Relaxed structures: BaSr2Sn3O9

A uniaxial stress strained BaSr2Sn3O9 along [110]. Positive strain is tensile. The atoms and the rest of the lattice relaxed, so that the only stress is the imposed one.

BaSr2Sn3O9 (P4/mmm), +0.8% uniaxial strain along [110], relaxed in r2SCAN (VASP):
{"group": "Cmmm", "cell": {"a": 5.771, "b": 5.83, "c": 12.248}, "sites": [["Ba", "2c", 0, 0.5, 0.5], ["O", "2d", 0, 0, 0.5], ["O", "4e", 0.25, 0.25, 0], ["O", "4k", 0, 0, 0.1654], ["O", "8m", 0.25, 0.25, 0.3282], ["Sn", "2a", 0, 0, 0], ["Sn", "4k", 0, 0, 0.3308], ["Sr", "4l", 0, 0.5, 0.1646]]}

BaSr2Sn3O9 (P4/mmm), +0.8% uniaxial strain along [110], relaxed in PBEsol (VASP):
{"group": "Cmmm", "cell": {"a": 5.762, "b": 5.822, "c": 12.232}, "sites": [["Ba", "2c", 0, 0.5, 0.5], ["O", "2d", 0, 0, 0.5], ["O", "4e", 0.25, 0.25, 0], ["O", "4k", 0, 0, 0.1655], ["O", "8m", 0.25, 0.25, 0.3284], ["Sn", "2a", 0, 0, 0], ["Sn", "4k", 0, 0, 0.3311], ["Sr", "4l", 0, 0.5, 0.1648]]}

BaSr2Sn3O9 (P4/mmm), +1.6% uniaxial strain along [110], relaxed in r2SCAN (VASP):
{"group": "Cmmm", "cell": {"a": 5.758, "b": 5.876, "c": 12.229}, "sites": [["Ba", "2c", 0, 0.5, 0.5], ["O", "2d", 0, 0, 0.5], ["O", "4e", 0.25, 0.25, 0], ["O", "4k", 0, 0, 0.1654], ["O", "8m", 0.25, 0.25, 0.3282], ["Sn", "2a", 0, 0, 0], ["Sn", "4k", 0, 0, 0.3309], ["Sr", "4l", 0, 0.5, 0.1647]]}

BaSr2Sn3O9 (P4/mmm), +1.6% uniaxial strain along [110], relaxed in PBEsol (VASP):
{"group": "Cmmm", "cell": {"a": 5.748, "b": 5.869, "c": 12.214}, "sites": [["Ba", "2c", 0, 0.5, 0.5], ["O", "2d", 0, 0, 0.5], ["O", "4e", 0.25, 0.25, 0], ["O", "4k", 0, 0, 0.1655], ["O", "8m", 0.25, 0.25, 0.3284], ["Sn", "2a", 0, 0, 0], ["Sn", "4k", 0, 0, 0.3311], ["Sr", "4l", 0, 0.5, 0.1648]]}

BaSr2Sn3O9 (P4/mmm), +2.4% uniaxial strain along [110], relaxed in r2SCAN (VASP):
{"group": "Cmmm", "cell": {"a": 5.746, "b": 5.923, "c": 12.211}, "sites": [["Ba", "2c", 0, 0.5, 0.5], ["O", "2d", 0, 0, 0.5], ["O", "4e", 0.25, 0.25, 0], ["O", "4k", 0, 0, 0.1654], ["O", "8m", 0.25, 0.25, 0.3282], ["Sn", "2a", 0, 0, 0], ["Sn", "4k", 0, 0, 0.3309], ["Sr", "4l", 0, 0.5, 0.1647]]}

BaSr2Sn3O9 (P4/mmm), +2.4% uniaxial strain along [110], relaxed in PBEsol (VASP):
{"group": "Cmmm", "cell": {"a": 5.735, "b": 5.915, "c": 12.197}, "sites": [["Ba", "2c", 0, 0.5, 0.5], ["O", "2d", 0, 0, 0.5], ["O", "4e", 0.25, 0.25, 0], ["O", "4k", 0, 0, 0.1656], ["O", "8m", 0.25, 0.25, 0.3284], ["Sn", "2a", 0, 0, 0], ["Sn", "4k", 0, 0, 0.3311], ["Sr", "4l", 0, 0.5, 0.1648]]}

BaSr2Sn3O9 (P4/mmm), +2.4% uniaxial strain along [110], other dimensions held, relaxed in r2SCAN (VASP):
{"group": "Cmmm", "cell": {"a": 5.784, "b": 5.923, "c": 12.268}, "sites": [["Ba", "2c", 0, 0.5, 0.5], ["O", "2d", 0, 0, 0.5], ["O", "4e", 0.25, 0.25, 0], ["O", "4k", 0, 0, 0.1654], ["O", "8m", 0.25, 0.25, 0.3282], ["Sn", "2a", 0, 0, 0], ["Sn", "4k", 0, 0, 0.3308], ["Sr", "4l", 0, 0.5, 0.1647]]}

BaSr2Sn3O9 (P4/mmm), +2.4% uniaxial strain along [110], other dimensions held, relaxed in PBEsol (VASP):
{"group": "Cmmm", "cell": {"a": 5.776, "b": 5.915, "c": 12.25}, "sites": [["Ba", "2c", 0, 0.5, 0.5], ["O", "2d", 0, 0, 0.5], ["O", "4e", 0.25, 0.25, 0], ["O", "4k", 0, 0, 0.1655], ["O", "8m", 0.25, 0.25, 0.3284], ["Sn", "2a", 0, 0, 0], ["Sn", "4k", 0, 0, 0.3311], ["Sr", "4l", 0, 0.5, 0.1648]]}
